FeVBO4 (Pnma)

The starting structure is that of Fe2BO4 (Pnma), with the Fe on one of its sites replaced by V.

Method
VASP relaxed the atoms and the lattice in PBE+U, with PBE PAW potentials (B, O, V_pv, Fe_pv), a 520 eV cutoff, Gaussian smearing of 0.05 eV, U = 3.25 eV on V d, U = 5.3 eV on Fe d and 3×7×3 k-points along the computed cell's own vectors. r2SCAN was run once at that geometry, with no U, from the same starting spins. The spins are collinear and spin–orbit coupling is left out, so no moment has an orbital part. An atom's moment is the part within a sphere round it, so the atoms' moments needn't add up to the cell's. In a test, such moments on V to Ni lay typically 0.2 to 0.4 μB from measured ordered moments. In a test, a search of spin orders like the one below ended with antiparallel spins for three in four known antiferromagnets, and with parallel ones for seven in eight ferromagnets.

Computing times, on virtual CPUs of a shared server
Method | k-points | Work | Runs | Total CPU time
PBE+U (VASP) | 3×7×3 | 1 cell of 28 atoms, relaxed | 7 | 27 h
r2SCAN (VASP) | 3×7×3 | 1 cell of 28 atoms, fixed geometry | 1 | 12 h
A total includes any relaxation, mostly from another method's geometry, and further runs for band edges, spin states, other properties or references, whose cells and meshes can differ.

The PBE+U formation energy is against the pure elements, each relaxed by the same method but with no U on V or Fe. It includes the fitted corrections of Wang et al. (2021) that the Materials Project uses: −0.687 eV for each O, −1.700 eV for each V and −2.256 eV for each Fe. In a test on known compounds, such values lay typically 0.05 eV per atom from measured enthalpies, and over 0.18 in one case of ten. It doesn't show whether the crystal is stable against other compounds.

Structure
The crystal is orthorhombic, Pnma (No. 62), with a = 9.470 Å, b = 3.214 Å, c = 9.536 Å. These and the sites are of the conventional cell, and the computed one has 28 atoms.

Element | Site | Position | Spin moment in PBE+U (μB) | Spin moment in r2SCAN (μB)
B | 4c | 0.1669, 3/4, 0.3701 | 0.01 | 0.01
O | 4c | 0.0248, 3/4, 0.3735 | 0.04 | 0.10
O | 4c | 0.4941, 1/4, 0.3861 | 0.04 | 0.08
O | 4c | 0.2407, 3/4, 0.2427 | 0.04 | 0.07
O | 4c | 0.2450, 3/4, 0.4972 | 0.02 | 0.04
V | 4c | 0.1216, 3/4, 0.0624 | −1.89 | −2.04
Fe | 4c | 0.4011, 1/4, 0.1867 | 3.74 | 3.79

Results
Property | Method and value
Net spin moment of the 28-atom cell | PBE+U gives 8.00 μB, r2SCAN gives 8.00 μB
Formation energy | PBE+U gives −2.380 eV/atom
Volume | PBE+U gives 10.36 Å³ per atom

In PBE+U the state given has antiparallel spins that don't cancel, and a gap at the computed k-points. Its spins started with sizes of 3 μB on V and 5 μB on Fe. The crystal was first relaxed from a start with parallel spins, and two other patterns of signs were then tried at that geometry. The lower lay 3 meV per atom of Fe or V below the first state, so it was relaxed in its turn and is the one given. The first had parallel spins, with a net moment of 24.00 μB for this cell. So small a difference leaves the true order open. The relaxation kept the symmetry of the atoms and their starting spins. Any distortions of under 0.02 Å were then averaged out.